Relaxed structures: Ti4CN3

In Ti4CN3 at 7.5 GPa, every Ti atom was replaced by V or Zr. Each began in the structure of Ti4CN3, and the atoms and the lattice relaxed at 7.5 GPa within its symmetry.

Ti4CN3 (Pm-3m), at 7.5 GPa, relaxed in revPBE (VASP):
{"group": "Pm-3m", "cell": {"a": 4.249}, "sites": [["C", "1a", 0, 0, 0], ["N", "3c", 0, 0.5, 0.5], ["Ti", "1b", 0.5, 0.5, 0.5], ["Ti", "3d", 0, 0, 0.5]]}

V4CN3 (Pm-3m), at 7.5 GPa, relaxed in PBEsol (our DFT code):
{"group": "Pm-3m", "cell": {"a": 4.054}, "sites": [["C", "1a", 0, 0, 0], ["N", "3c", 0, 0.5, 0.5], ["V", "1b", 0.5, 0.5, 0.5], ["V", "3d", 0, 0, 0.5]]}

V4CN3 (Pm-3m), at 7.5 GPa, relaxed in revPBE (VASP):
{"group": "Pm-3m", "cell": {"a": 4.114}, "sites": [["C", "1a", 0, 0, 0], ["N", "3c", 0, 0.5, 0.5], ["V", "1b", 0.5, 0.5, 0.5], ["V", "3d", 0, 0, 0.5]]}

Zr4CN3 (Pm-3m), at 7.5 GPa, relaxed in PBEsol (our DFT code):
{"group": "Pm-3m", "cell": {"a": 4.541}, "sites": [["C", "1a", 0, 0, 0], ["N", "3c", 0, 0.5, 0.5], ["Zr", "1b", 0.5, 0.5, 0.5], ["Zr", "3d", 0, 0, 0.5]]}

Zr4CN3 (Pm-3m), at 7.5 GPa, relaxed in revPBE (VASP):
{"group": "Pm-3m", "cell": {"a": 4.595}, "sites": [["C", "1a", 0, 0, 0], ["N", "3c", 0, 0.5, 0.5], ["Zr", "1b", 0.5, 0.5, 0.5], ["Zr", "3d", 0, 0, 0.5]]}

Zr4CN3 (Pm-3m), at 7.5 GPa, relaxed in r2SCAN (our DFT code):
{"group": "Pm-3m", "cell": {"a": 4.574}, "sites": [["C", "1a", 0, 0, 0], ["N", "3c", 0, 0.5, 0.5], ["Zr", "1b", 0.5, 0.5, 0.5], ["Zr", "3d", 0, 0, 0.5]]}
